Relaxed structures: RbCd4As3

In RbCd4As3, a fraction x of the As atoms was replaced by P. Every composition used one cell of 16 atoms with 6 of these sites, and the atoms and the lattice relaxed.

RbCd4As3 (C2/m), relaxed in PBE (VASP):
{"group": "C2/m", "cell": {"a": 7.898, "b": 4.565, "c": 12.805, "beta": 101.89}, "sites": [["As", "2a", 0, 0, 0], ["As", "4i", 0.2311, 0, 0.6935], ["Cd", "4i", 0.0862, 0, 0.2581], ["Cd", "4i", 0.1974, 0.5, 0.0919], ["Rb", "2d", 0, 0.5, 0.5]]}

RbCd4P3 (C2/m), relaxed in PBE (VASP):
{"group": "C2/m", "cell": {"a": 7.642, "b": 4.415, "c": 12.598, "beta": 101.68}, "sites": [["Cd", "4i", 0.0879, 0, 0.2633], ["Cd", "4i", 0.1973, 0.5, 0.0914], ["P", "2a", 0, 0, 0], ["P", "4i", 0.2324, 0, 0.6975], ["Rb", "2d", 0, 0.5, 0.5]]}
